Relaxed structures: CsMg2Cd2As3

In CsMg2Cd2As3, one Cd atom in 8 was replaced by Al, Zn or Hg. All runs used one cell of 32 atoms, in which the atoms and the lattice relaxed.

CsMg2Cd2As3 (Pmmm), relaxed in r2SCAN+D4:
{"group": "Pmmm", "cell": {"a": 4.455, "b": 4.49, "c": 10.831}, "sites": [["As", "1c", 0, 0, 0.5], ["As", "2t", 0.5, 0.5, 0.209], ["Cd", "2r", 0, 0.5, 0.3406], ["Cs", "1a", 0, 0, 0], ["Mg", "2s", 0.5, 0, 0.3414]]}

Al substituting for Cd in CsMg2Cd2As3 (Pmmm), 1 in 8, relaxed in r2SCAN:
{"group": "Fmm2", "cell": {"a": 9.167, "b": 17.682, "c": 21.642}, "sites": [["Al", "4a", 0, 0, 0.0711], ["As", "8b", 0.25, 0.25, 0.0012], ["As", "8c", 0, 0.1129, 0.1391], ["As", "8c", 0, 0.1219, 0.3587], ["As", "8c", 0, 0.1258, 0.6443], ["As", "8c", 0, 0.1274, 0.8545], ["As", "8d", 0.2314, 0, 0.0029], ["Cd", "4a", 0, 0, 0.431], ["Cd", "4a", 0, 0, 0.573], ["Cd", "4a", 0, 0, 0.9174], ["Cd", "8c", 0, 0.2466, 0.0778], ["Cd", "8c", 0, 0.2487, 0.4243], ["Cs", "8b", 0.25, 0.25, 0.2504], ["Cs", "8d", 0.2484, 0, 0.7509], ["Mg", "16e", 0.2459, 0.125, 0.5789], ["Mg", "16e", 0.2476, 0.1256, 0.921]]}

Al substituting for Cd in CsMg2Cd2As3 (Pmmm), 1 in 8, relaxed in PBEsol:
{"group": "Fmm2", "cell": {"a": 9.112, "b": 17.496, "c": 21.215}, "sites": [["Al", "4a", 0, 0, 0.0722], ["As", "8b", 0.25, 0.25, 0.001], ["As", "8c", 0, 0.1134, 0.1428], ["As", "8c", 0, 0.122, 0.355], ["As", "8c", 0, 0.126, 0.6481], ["As", "8c", 0, 0.1274, 0.8508], ["As", "8d", 0.233, 0, 0.0026], ["Cd", "4a", 0, 0, 0.4297], ["Cd", "4a", 0, 0, 0.5746], ["Cd", "4a", 0, 0, 0.9167], ["Cd", "8c", 0, 0.2466, 0.0786], ["Cd", "8c", 0, 0.2488, 0.4231], ["Cs", "8b", 0.25, 0.25, 0.2504], ["Cs", "8d", 0.2482, 0, 0.7511], ["Mg", "16e", 0.2455, 0.1253, 0.5804], ["Mg", "16e", 0.2477, 0.1255, 0.9195]]}

Al substituting for Cd in CsMg2Cd2As3 (Pmmm), 1 in 8, relaxed in r2SCAN+D4:
{"group": "Fmm2", "cell": {"a": 9.137, "b": 17.599, "c": 21.471}, "sites": [["Al", "4a", 0, 0, 0.0716], ["As", "8b", 0.25, 0.25, 0.0012], ["As", "8c", 0, 0.1131, 0.1402], ["As", "8c", 0, 0.1219, 0.3577], ["As", "8c", 0, 0.1258, 0.6453], ["As", "8c", 0, 0.1275, 0.8534], ["As", "8d", 0.2315, 0, 0.0029], ["Cd", "4a", 0, 0, 0.4307], ["Cd", "4a", 0, 0, 0.5733], ["Cd", "4a", 0, 0, 0.917], ["Cd", "8c", 0, 0.2466, 0.0781], ["Cd", "8c", 0, 0.2487, 0.4241], ["Cs", "8b", 0.25, 0.25, 0.2503], ["Cs", "8d", 0.2483, 0, 0.7509], ["Mg", "16e", 0.2459, 0.1251, 0.5794], ["Mg", "16e", 0.2476, 0.1256, 0.9205]]}

Zn substituting for Cd in CsMg2Cd2As3 (Pmmm), 1 in 8, relaxed in r2SCAN:
{"group": "Fmm2", "cell": {"a": 8.996, "b": 17.757, "c": 21.792}, "sites": [["As", "8b", 0.25, 0.25, 0.0006], ["As", "8c", 0, 0.1169, 0.1416], ["As", "8c", 0, 0.1241, 0.3559], ["As", "8c", 0, 0.1257, 0.8549], ["As", "8c", 0, 0.1258, 0.6445], ["As", "8d", 0.2429, 0, 0.0014], ["Cd", "4a", 0, 0, 0.4234], ["Cd", "4a", 0, 0, 0.5786], ["Cd", "4a", 0, 0, 0.9199], ["Cd", "8c", 0, 0.2473, 0.0805], ["Cd", "8c", 0, 0.2496, 0.4213], ["Cs", "8b", 0.25, 0.25, 0.2495], ["Cs", "8d", 0.2496, 0, 0.7502], ["Mg", "16e", 0.2495, 0.125, 0.9211], ["Mg", "16e", 0.25, 0.1234, 0.0783], ["Zn", "4a", 0, 0, 0.0796]]}

Zn substituting for Cd in CsMg2Cd2As3 (Pmmm), 1 in 8, relaxed in PBEsol:
{"group": "Fmm2", "cell": {"a": 8.926, "b": 17.589, "c": 21.383}, "sites": [["As", "8b", 0.25, 0.25, 0.0007], ["As", "8c", 0, 0.1171, 0.1454], ["As", "8c", 0, 0.1239, 0.3525], ["As", "8c", 0, 0.1254, 0.648], ["As", "8c", 0, 0.1261, 0.851], ["As", "8d", 0.2414, 0, 0.0013], ["Cd", "4a", 0, 0, 0.4229], ["Cd", "4a", 0, 0, 0.5789], ["Cd", "4a", 0, 0, 0.9177], ["Cd", "8c", 0, 0.2475, 0.0819], ["Cd", "8c", 0, 0.2494, 0.4202], ["Cs", "8b", 0.25, 0.25, 0.2495], ["Cs", "8d", 0.2496, 0, 0.7503], ["Mg", "16e", 0.2493, 0.1249, 0.9199], ["Mg", "16e", 0.2499, 0.1236, 0.0796], ["Zn", "4a", 0, 0, 0.0808]]}

Zn substituting for Cd in CsMg2Cd2As3 (Pmmm), 1 in 8, relaxed in r2SCAN+D4:
{"group": "Fmm2", "cell": {"a": 8.958, "b": 17.688, "c": 21.635}, "sites": [["As", "8b", 0.25, 0.25, 0.4993], ["As", "8c", 0, 0.117, 0.3574], ["As", "8c", 0, 0.1241, 0.145], ["As", "8c", 0, 0.1257, 0.8546], ["As", "8c", 0, 0.1258, 0.6462], ["As", "8d", 0.2425, 0, 0.4986], ["Cd", "4a", 0, 0, 0.0768], ["Cd", "4a", 0, 0, 0.5807], ["Cd", "4a", 0, 0, 0.9213], ["Cd", "8c", 0, 0.2474, 0.419], ["Cd", "8c", 0, 0.2495, 0.0789], ["Cs", "8b", 0.25, 0.25, 0.2504], ["Cs", "8d", 0.2496, 0, 0.7498], ["Mg", "16e", 0.2494, 0.125, 0.5792], ["Mg", "16e", 0.2499, 0.1234, 0.4214], ["Zn", "4a", 0, 0, 0.4202]]}

Hg substituting for Cd in CsMg2Cd2As3 (Pmmm), 1 in 8, relaxed in r2SCAN:
{"group": "Fmm2", "cell": {"a": 9.024, "b": 17.864, "c": 21.882}, "sites": [["As", "8b", 0.25, 0.25, 0.0029], ["As", "8c", 0, 0.1223, 0.6445], ["As", "8c", 0, 0.1225, 0.145], ["As", "8c", 0, 0.1266, 0.857], ["As", "8c", 0, 0.1327, 0.3544], ["As", "8d", 0.2491, 0, 0.4987], ["Cd", "4a", 0, 0, 0.0744], ["Cd", "4a", 0, 0, 0.574], ["Cd", "4a", 0, 0, 0.9199], ["Cd", "8c", 0, 0.2476, 0.9275], ["Cd", "8c", 0, 0.25, 0.0845], ["Cs", "8b", 0.25, 0.25, 0.2494], ["Cs", "8d", 0.2467, 0, 0.7486], ["Hg", "4a", 0, 0, 0.4003], ["Mg", "16e", 0.2484, 0.1247, 0.4222], ["Mg", "16e", 0.2496, 0.1235, 0.0795]]}

Hg substituting for Cd in CsMg2Cd2As3 (Pmmm), 1 in 8, relaxed in PBEsol:
{"group": "Fmm2", "cell": {"a": 8.949, "b": 17.701, "c": 21.433}, "sites": [["As", "8b", 0.25, 0.25, 0.4981], ["As", "8c", 0, 0.1231, 0.3516], ["As", "8c", 0, 0.1236, 0.8515], ["As", "8c", 0, 0.1256, 0.647], ["As", "8c", 0, 0.1307, 0.1496], ["As", "8d", 0.248, 0, 0.0008], ["Cd", "4a", 0, 0, 0.4231], ["Cd", "4a", 0, 0, 0.5801], ["Cd", "4a", 0, 0, 0.922], ["Cd", "8c", 0, 0.2482, 0.5763], ["Cd", "8c", 0, 0.2498, 0.4164], ["Cs", "8b", 0.25, 0.25, 0.2506], ["Cs", "8d", 0.2481, 0, 0.7506], ["Hg", "4a", 0, 0, 0.0939], ["Mg", "16e", 0.2484, 0.1247, 0.0795], ["Mg", "16e", 0.2499, 0.124, 0.4195]]}

Hg substituting for Cd in CsMg2Cd2As3 (Pmmm), 1 in 8, relaxed in r2SCAN+D4:
{"group": "Fmm2", "cell": {"a": 8.984, "b": 17.796, "c": 21.712}, "sites": [["As", "8b", 0.25, 0.25, 0.0027], ["As", "8c", 0, 0.1225, 0.6455], ["As", "8c", 0, 0.1226, 0.1459], ["As", "8c", 0, 0.1264, 0.8558], ["As", "8c", 0, 0.1322, 0.3533], ["As", "8d", 0.249, 0, 0.4988], ["Cd", "4a", 0, 0, 0.0751], ["Cd", "4a", 0, 0, 0.5748], ["Cd", "4a", 0, 0, 0.9197], ["Cd", "8c", 0, 0.2477, 0.9266], ["Cd", "8c", 0, 0.2499, 0.0844], ["Cs", "8b", 0.25, 0.25, 0.2494], ["Cs", "8d", 0.2472, 0, 0.7489], ["Hg", "4a", 0, 0, 0.4016], ["Mg", "16e", 0.2484, 0.1247, 0.4217], ["Mg", "16e", 0.2496, 0.1236, 0.0798]]}
